Relaxed structures: CoAl

Hydrostatic pressure was applied to CoAl. The atoms and the lattice relaxed at each pressure.

CoAl (Pm-3m), at 3 GPa, relaxed in r2SCAN (VASP):
{"group": "Pm-3m", "cell": {"a": 2.808}, "sites": [["Al", "1a", 0, 0, 0], ["Co", "1b", 0.5, 0.5, 0.5]]}

CoAl (Pm-3m), at 3 GPa, relaxed in PBE (GPAW):
{"group": "Pm-3m", "cell": {"a": 2.842}, "sites": [["Al", "1a", 0, 0, 0], ["Co", "1b", 0.5, 0.5, 0.5]]}

CoAl (Pm-3m), at 3 GPa, relaxed in MS2 (GPAW):
{"group": "Pm-3m", "cell": {"a": 2.814}, "sites": [["Al", "1a", 0, 0, 0], ["Co", "1b", 0.5, 0.5, 0.5]]}

CoAl (Pm-3m), at 3 GPa, relaxed in PBEsol (SIESTA):
{"group": "Pm-3m", "cell": {"a": 2.817}, "sites": [["Al", "1a", 0, 0, 0], ["Co", "1b", 0.5, 0.5, 0.5]]}

CoAl (Pm-3m), at 6 GPa, relaxed in r2SCAN (VASP):
{"group": "Pm-3m", "cell": {"a": 2.795}, "sites": [["Al", "1a", 0, 0, 0], ["Co", "1b", 0.5, 0.5, 0.5]]}

CoAl (Pm-3m), at 6 GPa, relaxed in PBE (GPAW):
{"group": "Pm-3m", "cell": {"a": 2.828}, "sites": [["Al", "1a", 0, 0, 0], ["Co", "1b", 0.5, 0.5, 0.5]]}

CoAl (Pm-3m), at 6 GPa, relaxed in MS2 (GPAW):
{"group": "Pm-3m", "cell": {"a": 2.801}, "sites": [["Al", "1a", 0, 0, 0], ["Co", "1b", 0.5, 0.5, 0.5]]}

CoAl (Pm-3m), at 6 GPa, relaxed in PBEsol (SIESTA):
{"group": "Pm-3m", "cell": {"a": 2.804}, "sites": [["Al", "1a", 0, 0, 0], ["Co", "1b", 0.5, 0.5, 0.5]]}

CoAl (Pm-3m), at 9 GPa, relaxed in r2SCAN (VASP):
{"group": "Pm-3m", "cell": {"a": 2.783}, "sites": [["Al", "1a", 0, 0, 0], ["Co", "1b", 0.5, 0.5, 0.5]]}

CoAl (Pm-3m), at 9 GPa, relaxed in PBE (GPAW):
{"group": "Pm-3m", "cell": {"a": 2.815}, "sites": [["Al", "1a", 0, 0, 0], ["Co", "1b", 0.5, 0.5, 0.5]]}

CoAl (Pm-3m), at 9 GPa, relaxed in MS2 (GPAW):
{"group": "Pm-3m", "cell": {"a": 2.789}, "sites": [["Al", "1a", 0, 0, 0], ["Co", "1b", 0.5, 0.5, 0.5]]}

CoAl (Pm-3m), at 9 GPa, relaxed in PBEsol (SIESTA):
{"group": "Pm-3m", "cell": {"a": 2.792}, "sites": [["Al", "1a", 0, 0, 0], ["Co", "1b", 0.5, 0.5, 0.5]]}
